Crystal record: LiPSe2 (C2/m)

This crystal was derived from LiAsSe2 (Cc) by replacing As by P, then relaxing it anew from a structure of space group P-1.

Method
Structure relaxed by PBE in the program VASP. Also run on that structure: the hybrid HSE06@PBE (GPAW). Relaxed separately: the machine-learned potential PET-OMat-S and r2SCAN+D3(BJ) (GPAW).

Computing times, on virtual CPUs of a shared server
Method | k-points | One run
PBE (VASP) | 5×5×5 | not given
r2SCAN+D3(BJ) (GPAW) | 5×5×5 | 2.3 min on 2 CPUs
HSE06@PBE (GPAW) | 3×3×3 | 61 s on 2 CPUs
PET-OMat-S | n/a | under 1 s on 1 CPU
One run is the wall time to compute the 8-atom cell from scratch, at fixed geometry with those k-points, plus any analysis of its bands, orbitals and charges, which differs between methods.

The cell relaxed into a higher symmetry, space group 12. The formation energy's elemental references include orthorhombic P.

Structure
{"space_group": "C2/m (No. 12)", "abc_angstrom": [7.92, 7.887, 5.653], "angles": [90, 96.46, 90], "sites": [["Li", "4g", 0, 0.2528, 0], ["P", "4i", 0.2058, 0, 0.5915], ["Se", "4h", 0, 0.2212, 0.5], ["Se", "4i", 0.748, 0, 0.0116]]}

Li has 6 Se at 2.76 to 2.84 Å; P has 3 Se at 2.23 to 2.40 Å.

Stability
At 0 K, PBE finds no imaginary vibration at the zone centre. In PBE another structure, of space group Cc, lies 26 meV/atom lower.

Properties
Property | PBE | HSE06@PBE | PET-OMat-S | r2SCAN+D3(BJ)
Band gap (eV) | 0.12 | 0.36 | n/a | 0.10
Formation energy (eV/atom) | −0.499 | n/a | −0.502 | n/a
Volume per atom (Å³) | 21.93 | n/a | 21.59 | 20.83
Bulk modulus (GPa) | 18 | n/a | 18 | 24
Shear modulus (GPa) | 12 | n/a | 13 | 17
Debye temperature from elasticity (K) | 215 | n/a | 218 | 248
Highest TO phonon at Γ (cm⁻¹) | 384 | n/a | 382 | 404

The PBE gap is so narrow that the bands may be crossed or inverted. G0W0@PBE in the program VASP has no result, as it needs a gap in the underlying bands, and they have none.